Relaxed structures: In3GaTe2Se2

Biaxial strain was applied to In3GaTe2Se2 in the (0001) plane. Positive strain is tensile. The atoms and the rest of the lattice relaxed, so that the only stress is the imposed one.

In3GaTe2Se2 (P3m1), -1.6% biaxial strain in the (0001) plane, relaxed in PBE+D3(BJ) (VASP):
{"group": "P3m1", "cell": {"a": 4.054, "c": 16.928}, "sites": [["Ga", "1a", 0, 0, 0.4178], ["In", "1a", 0, 0, 0.5733], ["In", "1b", "1/3", "2/3", 0.0831], ["In", "1b", "1/3", "2/3", 0.9194], ["Se", "1b", "1/3", "2/3", 0.3554], ["Se", "1b", "1/3", "2/3", 0.6486], ["Te", "1c", "2/3", "1/3", 0.1744], ["Te", "1c", "2/3", "1/3", 0.8281]]}

In3GaTe2Se2 (P3m1), -0.8% biaxial strain in the (0001) plane, relaxed in PBE+D3(BJ) (VASP):
{"group": "P3m1", "cell": {"a": 4.087, "c": 16.824}, "sites": [["Ga", "1a", 0, 0, 0.4172], ["In", "1a", 0, 0, 0.5738], ["In", "1b", "1/3", "2/3", 0.0837], ["In", "1b", "1/3", "2/3", 0.9189], ["Se", "1b", "1/3", "2/3", 0.3555], ["Se", "1b", "1/3", "2/3", 0.6484], ["Te", "1c", "2/3", "1/3", 0.1745], ["Te", "1c", "2/3", "1/3", 0.8281]]}

In3GaTe2Se2 (P3m1), +0.8% biaxial strain in the (0001) plane, relaxed in PBE+D3(BJ) (VASP):
{"group": "P3m1", "cell": {"a": 4.152, "c": 16.625}, "sites": [["Ga", "1a", 0, 0, 0.4161], ["In", "1a", 0, 0, 0.5749], ["In", "1b", "1/3", "2/3", 0.0849], ["In", "1b", "1/3", "2/3", 0.9178], ["Se", "1b", "1/3", "2/3", 0.3557], ["Se", "1b", "1/3", "2/3", 0.648], ["Te", "1c", "2/3", "1/3", 0.1745], ["Te", "1c", "2/3", "1/3", 0.8281]]}

In3GaTe2Se2 (P3m1), +1.6% biaxial strain in the (0001) plane, relaxed in PBE+D3(BJ) (VASP):
{"group": "P3m1", "cell": {"a": 4.185, "c": 16.526}, "sites": [["Ga", "1a", 0, 0, 0.4156], ["In", "1a", 0, 0, 0.5755], ["In", "1b", "1/3", "2/3", 0.0854], ["In", "1b", "1/3", "2/3", 0.9172], ["Se", "1b", "1/3", "2/3", 0.3559], ["Se", "1b", "1/3", "2/3", 0.6478], ["Te", "1c", "2/3", "1/3", 0.1744], ["Te", "1c", "2/3", "1/3", 0.8281]]}

In3GaTe2Se2 (P3m1), +1.6% biaxial strain in the (0001) plane, other dimensions held, relaxed in PBE+D3(BJ) (VASP):
{"group": "P3m1", "cell": {"a": 4.185, "c": 16.701}, "sites": [["Ga", "1a", 0, 0, 0.4165], ["In", "1a", 0, 0, 0.575], ["In", "1b", "1/3", "2/3", 0.0846], ["In", "1b", "1/3", "2/3", 0.9178], ["Se", "1b", "1/3", "2/3", 0.3571], ["Se", "1b", "1/3", "2/3", 0.6468], ["Te", "1c", "2/3", "1/3", 0.1729], ["Te", "1c", "2/3", "1/3", 0.8294]]}
